Computed properties of ScAlIn2N4 (P2/c)

ScAlIn2N4 was built from ScInN2 (R-3m; itself made from ScN by substitution) by making a 2 + 2 superlattice of Sc and Al (11-20) planes ({110} on the underlying cubic axes).

Method
Structure relaxed by PBE in a DFT program. Also run on that structure: the hybrid HSEsol. Relaxed separately: the machine-learned potential PET-OMat-S.

Computing times, on virtual CPUs of a shared Intel Xeon (Granite Rapids) server
Method | k-points | One run
PBE | 5×5×4 | 1.8 min on 1 CPU
HSEsol | 3×3×2 | 4.6 min on 1 CPU
PET-OMat-S | n/a | 1.4 s on 1 CPU
One run is the wall time to compute the 16-atom cell from scratch, at fixed geometry with those k-points, plus any analysis of its bands, orbitals and charges, which differs between methods.

The HSEsol k-mesh misses a band edge, which was reached by a step of 0.09 eV along the PBE bands.

Structure
The crystal is monoclinic (P2/c). Its primitive cell in fractional coordinates:
a, b, c = 5.516, 5.519, 6.414 Å; α, β, γ = 90°, 90°, 109.13°
N 0.7198 0.2533 0.0105
N 0.7333 0.2352 0.4899
N 0.7198 0.7533 0.2395
N 0.7333 0.7352 0.7601
N 0.2802 0.7467 0.0105
N 0.2667 0.7648 0.4899
N 0.2802 0.2467 0.2395
N 0.2667 0.2648 0.7601
Al 0.5 0.5 0.0043
Al 0.5 0 0.2457
Sc 0.5 0.5 0.4936
Sc 0.5 0 0.7564
In 0 0 0.0024
In 0 0 0.4966
In 0 0.5 0.2476
In 0 0.5 0.7534

Stability
At 0 K, PBE finds no imaginary vibration at the zone centre.

Properties
Property | Method and value
Band gap (eV) | PBE gives 1.72, HSEsol gives 2.80
Formation energy (eV/atom) | PBE gives −0.495, PET-OMat-S gives −0.572
Volume per atom (Å³) | PBE gives 11.53, PET-OMat-S gives 11.52
Bulk modulus (GPa) | PBE gives 186, PET-OMat-S gives 180
Shear modulus (GPa) | PBE gives 108, PET-OMat-S gives 103

In PBE the gap is indirect; the valence edge is mainly N p; the conduction edge is mainly N s and In s.